Relaxed structures: Y6As2SbBi3

Hydrostatic pressure was applied to Y6As2SbBi3. The atoms and the lattice relaxed at each pressure.

Y6As2SbBi3 (C2/m), at 1 GPa, relaxed in r2SCAN (VASP):
{"group": "C2/m", "cell": {"a": 18.839, "b": 4.304, "c": 8.664, "beta": 103.63}, "sites": [["As", "4i", 0.1682, 0.5, 0.8355], ["Bi", "2a", 0, 0, 0], ["Bi", "4i", 0.1642, 0.5, 0.3319], ["Sb", "2c", 0, 0, 0.5], ["Y", "4i", 0.0072, 0.5, 0.7512], ["Y", "4i", 0.1679, 0, 0.5993], ["Y", "4i", 0.1721, 0, 0.0719]]}

Y6As2SbBi3 (C2/m), at 1 GPa, relaxed in PBEsol (VASP):
{"group": "C2/m", "cell": {"a": 18.61, "b": 4.238, "c": 8.567, "beta": 103.88}, "sites": [["As", "4i", 0.1682, 0.5, 0.8351], ["Bi", "2a", 0, 0, 0], ["Bi", "4i", 0.1635, 0.5, 0.3316], ["Sb", "2c", 0, 0, 0.5], ["Y", "4i", 0.008, 0.5, 0.7509], ["Y", "4i", 0.1679, 0, 0.6003], ["Y", "4i", 0.1723, 0, 0.0707]]}

Y6As2SbBi3 (C2/m), at 2 GPa, relaxed in r2SCAN (VASP):
{"group": "C2/m", "cell": {"a": 18.753, "b": 4.284, "c": 8.624, "beta": 103.65}, "sites": [["As", "4i", 0.1682, 0.5, 0.8354], ["Bi", "2a", 0, 0, 0], ["Bi", "4i", 0.1641, 0.5, 0.3319], ["Sb", "2c", 0, 0, 0.5], ["Y", "4i", 0.0073, 0.5, 0.7512], ["Y", "4i", 0.1679, 0, 0.5993], ["Y", "4i", 0.1721, 0, 0.0718]]}

Y6As2SbBi3 (C2/m), at 2 GPa, relaxed in PBEsol (VASP):
{"group": "C2/m", "cell": {"a": 18.527, "b": 4.218, "c": 8.529, "beta": 103.89}, "sites": [["As", "4i", 0.1682, 0.5, 0.835], ["Bi", "2a", 0, 0, 0], ["Bi", "4i", 0.1634, 0.5, 0.3316], ["Sb", "2c", 0, 0, 0.5], ["Y", "4i", 0.0081, 0.5, 0.7509], ["Y", "4i", 0.168, 0, 0.6003], ["Y", "4i", 0.1722, 0, 0.0706]]}

Y6As2SbBi3 (C2/m), at 3 GPa, relaxed in r2SCAN (VASP):
{"group": "C2/m", "cell": {"a": 18.672, "b": 4.265, "c": 8.587, "beta": 103.66}, "sites": [["As", "4i", 0.1682, 0.5, 0.8353], ["Bi", "2a", 0, 0, 0], ["Bi", "4i", 0.164, 0.5, 0.3319], ["Sb", "2c", 0, 0, 0.5], ["Y", "4i", 0.0073, 0.5, 0.7512], ["Y", "4i", 0.1679, 0, 0.5993], ["Y", "4i", 0.172, 0, 0.0718]]}

Y6As2SbBi3 (C2/m), at 3 GPa, relaxed in PBEsol (VASP):
{"group": "C2/m", "cell": {"a": 18.448, "b": 4.199, "c": 8.493, "beta": 103.91}, "sites": [["As", "4i", 0.1682, 0.5, 0.835], ["Bi", "2a", 0, 0, 0], ["Bi", "4i", 0.1633, 0.5, 0.3315], ["Sb", "2c", 0, 0, 0.5], ["Y", "4i", 0.0081, 0.5, 0.7509], ["Y", "4i", 0.168, 0, 0.6003], ["Y", "4i", 0.1722, 0, 0.0706]]}

Y6As2SbBi3 (C2/m), at 4 GPa, relaxed in r2SCAN (VASP):
{"group": "C2/m", "cell": {"a": 18.595, "b": 4.247, "c": 8.552, "beta": 103.67}, "sites": [["As", "4i", 0.1682, 0.5, 0.8353], ["Bi", "2a", 0, 0, 0], ["Bi", "4i", 0.1639, 0.5, 0.3319], ["Sb", "2c", 0, 0, 0.5], ["Y", "4i", 0.0074, 0.5, 0.7511], ["Y", "4i", 0.1679, 0, 0.5993], ["Y", "4i", 0.172, 0, 0.0717]]}

Y6As2SbBi3 (C2/m), at 4 GPa, relaxed in PBEsol (VASP):
{"group": "C2/m", "cell": {"a": 18.374, "b": 4.182, "c": 8.459, "beta": 103.92}, "sites": [["As", "4i", 0.1682, 0.5, 0.8349], ["Bi", "2a", 0, 0, 0], ["Bi", "4i", 0.1632, 0.5, 0.3315], ["Sb", "2c", 0, 0, 0.5], ["Y", "4i", 0.0082, 0.5, 0.7509], ["Y", "4i", 0.168, 0, 0.6002], ["Y", "4i", 0.1721, 0, 0.0705]]}
